Relaxed structures: HfSnS4

In HfSnS4, one Hf atom in 6 (site 1 of 2) was replaced by Nb, La or Lu. All runs used one cell of 36 atoms, in which the atoms and the lattice relaxed.

HfSnS4 (P3m1), relaxed in vdW-DF2 (VASP):
{"group": "P3m1", "cell": {"a": 3.777, "c": 24.42}, "sites": [["Hf", "1b", "1/3", "2/3", 0.5637], ["Hf", "1c", "2/3", "1/3", 0.8118], ["S", "1a", 0, 0, 0.2508], ["S", "1a", 0, 0, 0.5053], ["S", "1a", 0, 0, 0.7534], ["S", "1a", 0, 0, 0.9996], ["S", "1b", "1/3", "2/3", 0.3749], ["S", "1b", "1/3", "2/3", 0.8702], ["S", "1c", "2/3", "1/3", 0.1237], ["S", "1c", "2/3", "1/3", 0.6221], ["Sn", "1b", "1/3", "2/3", 0.0617], ["Sn", "1c", "2/3", "1/3", 0.3129]]}

HfSnS4 (P3m1), relaxed in r2SCAN+rVV10 (our DFT code):
{"group": "P3m1", "cell": {"a": 3.645, "c": 23.855}, "sites": [["Hf", "1b", "1/3", "2/3", 0.4362], ["Hf", "1c", "2/3", "1/3", 0.1874], ["S", "1a", 0, 0, 0.0003], ["S", "1a", 0, 0, 0.2474], ["S", "1a", 0, 0, 0.4962], ["S", "1a", 0, 0, 0.7493], ["S", "1b", "1/3", "2/3", 0.1274], ["S", "1b", "1/3", "2/3", 0.6261], ["S", "1c", "2/3", "1/3", 0.3762], ["S", "1c", "2/3", "1/3", 0.8771], ["Sn", "1b", "1/3", "2/3", 0.9387], ["Sn", "1c", "2/3", "1/3", 0.6877]]}

HfSnS4 (P3m1), relaxed in HSE06+D3(BJ) (our DFT code):
{"group": "P3m1", "cell": {"a": 3.611, "c": 23.012}, "sites": [["Hf", "1b", "1/3", "2/3", 0.8128], ["Hf", "1c", "2/3", "1/3", 0.5635], ["S", "1a", 0, 0, 0.2489], ["S", "1a", 0, 0, 0.501], ["S", "1a", 0, 0, 0.7504], ["S", "1a", 0, 0, 0.9984], ["S", "1b", "1/3", "2/3", 0.1248], ["S", "1b", "1/3", "2/3", 0.6259], ["S", "1c", "2/3", "1/3", 0.3754], ["S", "1c", "2/3", "1/3", 0.8752], ["Sn", "1b", "1/3", "2/3", 0.3122], ["Sn", "1c", "2/3", "1/3", 0.0616]]}

Nb substituting for Hf (site 1 of 2) in HfSnS4 (P3m1), 1 in 6, spin-polarized, relaxed in r2SCAN+D3(BJ) (our DFT code):
{"group": "P31m", "cell": {"a": 6.286, "c": 23.796}, "sites": [["Hf", "2b", "1/3", "2/3", 0.1875], ["Hf", "3c", 0, 0.6667, 0.4355], ["Nb", "1a", 0, 0, 0.1864], ["S", "1a", 0, 0, 0.3752], ["S", "1a", 0, 0, 0.8777], ["S", "2b", "1/3", "2/3", 0.3752], ["S", "2b", "1/3", "2/3", 0.8777], ["S", "3c", 0, 0.3281, 0.247], ["S", "3c", 0, 0.3333, 0.7497], ["S", "3c", 0, 0.3333, 0.4959], ["S", "3c", 0, 0.3334, 0.0014], ["S", "3c", 0, 0.6667, 0.6259], ["S", "3c", 0, 0.6705, 0.1272], ["Sn", "1a", 0, 0, 0.6878], ["Sn", "2b", "1/3", "2/3", 0.6878], ["Sn", "3c", 0, 0.6667, 0.9395]]}

Nb substituting for Hf (site 1 of 2) in HfSnS4 (P3m1), 1 in 6, spin-polarized, relaxed in rVV10 (our DFT code):
{"group": "P31m", "cell": {"a": 6.38, "c": 23.624}, "sites": [["Hf", "2b", "1/3", "2/3", 0.1879], ["Hf", "3c", 0, 0.6667, 0.4359], ["Nb", "1a", 0, 0, 0.1854], ["S", "1a", 0, 0, 0.3747], ["S", "1a", 0, 0, 0.8752], ["S", "2b", "1/3", "2/3", 0.3746], ["S", "2b", "1/3", "2/3", 0.8752], ["S", "3c", 0, 0.3265, 0.2481], ["S", "3c", 0, 0.3333, 0.7519], ["S", "3c", 0, 0.3334, 0.4972], ["S", "3c", 0, 0.3334, 0.0029], ["S", "3c", 0, 0.6667, 0.6242], ["S", "3c", 0, 0.6714, 0.126], ["Sn", "1a", 0, 0, 0.688], ["Sn", "2b", "1/3", "2/3", 0.688], ["Sn", "3c", 0, 0.6667, 0.939]]}

Nb substituting for Hf (site 1 of 2) in HfSnS4 (P3m1), 1 in 6, spin-polarized, relaxed in vdW-DF2 (VASP):
{"group": "P31m", "cell": {"a": 6.522, "c": 24.419}, "sites": [["Hf", "2b", "1/3", "2/3", 0.1883], ["Hf", "3c", 0, 0.6667, 0.4357], ["Nb", "1a", 0, 0, 0.1869], ["S", "1a", 0, 0, 0.377], ["S", "1a", 0, 0, 0.877], ["S", "2b", "1/3", "2/3", 0.377], ["S", "2b", "1/3", "2/3", 0.877], ["S", "3c", 0, 0.3289, 0.2461], ["S", "3c", 0, 0.3333, 0.7496], ["S", "3c", 0, 0.3334, 0.4943], ["S", "3c", 0, 0.3334, 0.0014], ["S", "3c", 0, "2/3", 0.6251], ["S", "3c", 0, 0.6698, 0.1295], ["Sn", "1a", 0, 0, 0.6873], ["Sn", "2b", "1/3", "2/3", 0.6873], ["Sn", "3c", 0, 0.6666, 0.9391]]}

Nb substituting for Hf (site 1 of 2) in HfSnS4 (P3m1), 1 in 6, spin-polarized, relaxed in r2SCAN+rVV10 (our DFT code):
{"group": "P31m", "cell": {"a": 6.288, "c": 23.854}, "sites": [["Hf", "2b", "1/3", "2/3", 0.1876], ["Hf", "3c", 0, 0.6667, 0.4355], ["Nb", "1a", 0, 0, 0.1863], ["S", "1a", 0, 0, 0.3753], ["S", "1a", 0, 0, 0.8777], ["S", "2b", "1/3", "2/3", 0.3753], ["S", "2b", "1/3", "2/3", 0.8777], ["S", "3c", 0, 0.3281, 0.2471], ["S", "3c", 0, 0.3333, 0.7495], ["S", "3c", 0, 0.3333, 0.4958], ["S", "3c", 0, 0.3334, 0.0014], ["S", "3c", 0, 0.6667, 0.6259], ["S", "3c", 0, 0.6703, 0.1273], ["Sn", "1a", 0, 0, 0.6877], ["Sn", "2b", "1/3", "2/3", 0.6877], ["Sn", "3c", 0, 0.6667, 0.9395]]}

La substituting for Hf (site 1 of 2) in HfSnS4 (P3m1), 1 in 6, spin-polarized, relaxed in r2SCAN+D3(BJ) (our DFT code):
{"group": "P31m", "cell": {"a": 6.345, "c": 23.688}, "sites": [["Hf", "2b", "1/3", "2/3", 0.1769], ["Hf", "3c", 0, 0.664, 0.4349], ["La", "1a", 0, 0, 0.2263], ["S", "1a", 0, 0, 0.3724], ["S", "1a", 0, 0, 0.8761], ["S", "2b", "1/3", "2/3", 0.3756], ["S", "2b", "1/3", "2/3", 0.8759], ["S", "3c", 0, 0.3309, 0.4945], ["S", "3c", 0, 0.3332, 0.7482], ["S", "3c", 0, 0.3338, 0.9993], ["S", "3c", 0, 0.4358, 0.2514], ["S", "3c", 0, 0.6665, 0.6249], ["S", "3c", 0, 0.6898, 0.1284], ["Sn", "1a", 0, 0, 0.6867], ["Sn", "2b", "1/3", "2/3", 0.6867], ["Sn", "3c", 0, 0.6665, 0.9378]]}

La substituting for Hf (site 1 of 2) in HfSnS4 (P3m1), 1 in 6, spin-polarized, relaxed in rVV10 (our DFT code):
{"group": "P31m", "cell": {"a": 6.451, "c": 23.487}, "sites": [["Hf", "2b", "1/3", "2/3", 0.1764], ["Hf", "3c", 0, 0.6635, 0.4355], ["La", "1a", 0, 0, 0.2262], ["S", "1a", 0, 0, 0.3719], ["S", "1a", 0, 0, 0.8736], ["S", "2b", "1/3", "2/3", 0.3755], ["S", "2b", "1/3", "2/3", 0.8733], ["S", "3c", 0, 0.3305, 0.4959], ["S", "3c", 0, 0.3332, 0.7506], ["S", "3c", 0, 0.3339, 0.0007], ["S", "3c", 0, 0.4315, 0.252], ["S", "3c", 0, 0.6664, 0.6233], ["S", "3c", 0, 0.6881, 0.127], ["Sn", "1a", 0, 0, 0.687], ["Sn", "2b", "1/3", "2/3", 0.6871], ["Sn", "3c", 0, 0.6664, 0.9372]]}

La substituting for Hf (site 1 of 2) in HfSnS4 (P3m1), 1 in 6, spin-polarized, relaxed in vdW-DF2 (VASP):
{"group": "P31m", "cell": {"a": 6.595, "c": 24.289}, "sites": [["Hf", "2b", "1/3", "2/3", 0.1786], ["Hf", "3c", 0, 0.664, 0.4352], ["La", "1a", 0, 0, 0.224], ["S", "1a", 0, 0, 0.3746], ["S", "1a", 0, 0, 0.8753], ["S", "2b", "1/3", "2/3", 0.3778], ["S", "2b", "1/3", "2/3", 0.8752], ["S", "3c", 0, 0.331, 0.493], ["S", "3c", 0, 0.3332, 0.7481], ["S", "3c", 0, 0.3337, 0.9994], ["S", "3c", 0, 0.4226, 0.251], ["S", "3c", 0, 0.6665, 0.624], ["S", "3c", 0, 0.6804, 0.13], ["Sn", "1a", 0, 0, 0.6861], ["Sn", "2b", "1/3", "2/3", 0.6862], ["Sn", "3c", 0, 0.6665, 0.9374]]}

La substituting for Hf (site 1 of 2) in HfSnS4 (P3m1), 1 in 6, spin-polarized, relaxed in r2SCAN+rVV10 (our DFT code):
{"group": "P31m", "cell": {"a": 6.346, "c": 23.723}, "sites": [["Hf", "2b", "1/3", "2/3", 0.1771], ["Hf", "3c", 0, 0.6639, 0.4347], ["La", "1a", 0, 0, 0.2266], ["S", "1a", 0, 0, 0.3723], ["S", "1a", 0, 0, 0.8762], ["S", "2b", "1/3", "2/3", 0.3755], ["S", "2b", "1/3", "2/3", 0.876], ["S", "3c", 0, 0.3309, 0.4943], ["S", "3c", 0, 0.3332, 0.7481], ["S", "3c", 0, 0.3338, 0.9994], ["S", "3c", 0, 0.4364, 0.2515], ["S", "3c", 0, 0.6665, 0.6247], ["S", "3c", 0, 0.69, 0.1286], ["Sn", "1a", 0, 0, 0.6865], ["Sn", "2b", "1/3", "2/3", 0.6866], ["Sn", "3c", 0, 0.6665, 0.9379]]}

Lu substituting for Hf (site 1 of 2) in HfSnS4 (P3m1), 1 in 6, relaxed in r2SCAN+D3(BJ) (our DFT code):
{"group": "P31m", "cell": {"a": 6.346, "c": 23.506}, "sites": [["Hf", "2b", "1/3", "2/3", 0.1869], ["Hf", "3c", 0, 0.6668, 0.4346], ["Lu", "1a", 0, 0, 0.1877], ["S", "1a", 0, 0, 0.3743], ["S", "1a", 0, 0, 0.8781], ["S", "2b", "1/3", "2/3", 0.3745], ["S", "2b", "1/3", "2/3", 0.8781], ["S", "3c", 0, 0.3331, 0.0024], ["S", "3c", 0, 0.3333, 0.4951], ["S", "3c", 0, 0.3333, 0.7499], ["S", "3c", 0, 0.3469, 0.2487], ["S", "3c", 0, 0.6548, 0.1257], ["S", "3c", 0, 0.6667, 0.6257], ["Sn", "1a", 0, 0, 0.6878], ["Sn", "2b", "1/3", "2/3", 0.6878], ["Sn", "3c", 0, 0.6667, 0.9403]]}

Lu substituting for Hf (site 1 of 2) in HfSnS4 (P3m1), 1 in 6, relaxed in rVV10 (our DFT code):
{"group": "P31m", "cell": {"a": 6.449, "c": 23.326}, "sites": [["Hf", "2b", "1/3", "2/3", 0.1869], ["Hf", "3c", 0, 0.6668, 0.4353], ["Lu", "1a", 0, 0, 0.1876], ["S", "1a", 0, 0, 0.3742], ["S", "1a", 0, 0, 0.8751], ["S", "2b", "1/3", "2/3", 0.3744], ["S", "2b", "1/3", "2/3", 0.8752], ["S", "3c", 0, 0.3331, 0.0035], ["S", "3c", 0, 0.3333, 0.4967], ["S", "3c", 0, 0.3333, 0.7522], ["S", "3c", 0, 0.347, 0.2496], ["S", "3c", 0, 0.6545, 0.1246], ["S", "3c", 0, 0.6667, 0.624], ["Sn", "1a", 0, 0, 0.6881], ["Sn", "2b", "1/3", "2/3", 0.688], ["Sn", "3c", 0, 0.6667, 0.9394]]}

Lu substituting for Hf (site 1 of 2) in HfSnS4 (P3m1), 1 in 6, relaxed in vdW-DF2 (VASP):
{"group": "P31m", "cell": {"a": 6.584, "c": 24.145}, "sites": [["Hf", "2b", "1/3", "2/3", 0.1876], ["Hf", "3c", 0, 0.6668, 0.435], ["Lu", "1a", 0, 0, 0.1882], ["S", "1a", 0, 0, 0.3764], ["S", "1a", 0, 0, 0.8772], ["S", "2b", "1/3", "2/3", 0.3766], ["S", "2b", "1/3", "2/3", 0.8773], ["S", "3c", 0, 0.3331, 0.0022], ["S", "3c", 0, 0.3333, 0.4937], ["S", "3c", 0, 0.3333, 0.7499], ["S", "3c", 0, 0.3478, 0.2478], ["S", "3c", 0, 0.6532, 0.1278], ["S", "3c", 0, 0.6667, 0.6249], ["Sn", "1a", 0, 0, 0.6874], ["Sn", "2b", "1/3", "2/3", 0.6874], ["Sn", "3c", 0, 0.6667, 0.9398]]}

Lu substituting for Hf (site 1 of 2) in HfSnS4 (P3m1), 1 in 6, relaxed in r2SCAN+rVV10 (our DFT code):
{"group": "P31m", "cell": {"a": 6.347, "c": 23.538}, "sites": [["Hf", "2b", "1/3", "2/3", 0.1871], ["Hf", "3c", 0, 0.6668, 0.4345], ["Lu", "1a", 0, 0, 0.1877], ["S", "1a", 0, 0, 0.3742], ["S", "1a", 0, 0, 0.8782], ["S", "2b", "1/3", "2/3", 0.3743], ["S", "2b", "1/3", "2/3", 0.8782], ["S", "3c", 0, 0.3332, 0.0025], ["S", "3c", 0, 0.3333, 0.7499], ["S", "3c", 0, 0.3333, 0.495], ["S", "3c", 0, 0.3468, 0.2488], ["S", "3c", 0, 0.6547, 0.1258], ["S", "3c", 0, 0.6667, 0.6255], ["Sn", "1a", 0, 0, 0.6877], ["Sn", "2b", "1/3", "2/3", 0.6877], ["Sn", "3c", 0, 0.6667, 0.9405]]}

Lu substituting for Hf (site 1 of 2) in HfSnS4 (P3m1), 1 in 6, relaxed in HSE06+D3(BJ) (our DFT code):
{"group": "P31m", "cell": {"a": 6.279, "c": 22.894}, "sites": [["Hf", "2b", "1/3", "2/3", 0.1866], ["Hf", "3c", 0, 0.6668, 0.4358], ["Lu", "1a", 0, 0, 0.1879], ["S", "1a", 0, 0, 0.3732], ["S", "1a", 0, 0, 0.8758], ["S", "2b", "1/3", "2/3", 0.3735], ["S", "2b", "1/3", "2/3", 0.8759], ["S", "3c", 0, 0.3331, 0.0026], ["S", "3c", 0, 0.3333, 0.4983], ["S", "3c", 0, 0.3334, 0.7513], ["S", "3c", 0, 0.3484, 0.2509], ["S", "3c", 0, 0.6546, 0.1232], ["S", "3c", 0, 0.6667, 0.6246], ["Sn", "1a", 0, 0, 0.6879], ["Sn", "2b", "1/3", "2/3", 0.6879], ["Sn", "3c", 0, 0.6667, 0.9392]]}
